Relaxed structures: MoS2

In a sheet of MoS2, one S atom in 24 was replaced by P or Br. All runs used one cell of 36 atoms, in which the atoms and the in-plane lattice relaxed.

P substituting for S in a sheet of MoS2, 1 in 24, spin-polarized, relaxed in PBEsol (GPAW):
36
Lattice="9.4507 5.4564 0 -9.4507 5.4564 0 0 0 16.1307" pbc="T T F"
S -3.158 1.833 6.51
S 0 1.819 6.519
S 3.158 1.833 6.51
S -1.591 4.547 6.51
S 1.591 4.547 6.51
S -4.732 4.551 6.511
S 4.732 4.551 6.511
S -3.15 7.275 6.509
S 0 7.267 6.511
S 3.15 7.275 6.509
S -1.567 9.99 6.51
S 1.567 9.99 6.51
Mo -3.163 3.645 8.071
Mo 3.163 3.645 8.071
Mo 0 3.655 8.068
Mo -7.861 6.357 8.068
Mo -4.724 6.372 8.063
Mo -1.581 6.364 8.063
Mo 1.581 6.364 8.063
Mo 4.724 6.372 8.063
Mo 7.861 6.357 8.068
Mo -3.146 9.09 8.063
Mo 0 9.079 8.071
Mo 3.146 9.09 8.063
S -3.162 1.827 9.623
P 0 1.819 9.58
S 3.162 1.827 9.623
S -4.738 4.554 9.622
S -1.588 4.553 9.623
S 1.588 4.553 9.623
S 4.738 4.554 9.622
S -3.15 7.275 9.621
S 0 7.26 9.622
S 3.15 7.275 9.621
S -1.574 9.989 9.623
S 1.574 9.989 9.623

Br substituting for S in a sheet of MoS2, 1 in 24, spin-polarized, relaxed in PBEsol (GPAW):
36
Lattice="9.4416 5.4511 0 -9.4416 5.4511 0 0 0 16.1307" pbc="T T F"
S -4.709 4.536 6.492
S -1.561 4.544 6.497
S 1.561 4.544 6.497
S 4.709 4.536 6.492
S -7.861 4.553 6.497
S 7.861 4.553 6.497
S -6.3 7.257 6.497
S -3.147 7.268 6.484
S 0 7.281 6.492
S 3.147 7.268 6.484
S 6.3 7.257 6.497
S 0 1.817 6.582
Mo -6.289 3.632 8.047
Mo 6.289 3.632 8.047
Mo -4.716 6.356 8.047
Mo -1.573 6.365 8.047
Mo 1.573 6.365 8.047
Mo 4.716 6.356 8.047
Mo -3.137 3.628 8.055
Mo 3.137 3.628 8.055
Mo 0 3.684 8.074
Mo -7.825 6.335 8.074
Mo 7.825 6.335 8.074
Mo 0 9.097 8.055
S -4.712 4.538 9.603
S 4.712 4.538 9.603
S -1.588 4.574 9.618
S 1.588 4.574 9.618
S -6.26 7.265 9.618
S -3.147 7.268 9.605
S 0 7.278 9.603
S 3.147 7.268 9.605
S 6.26 7.265 9.618
S -1.593 9.965 9.618
S 1.593 9.965 9.618
Br 0 1.817 9.941
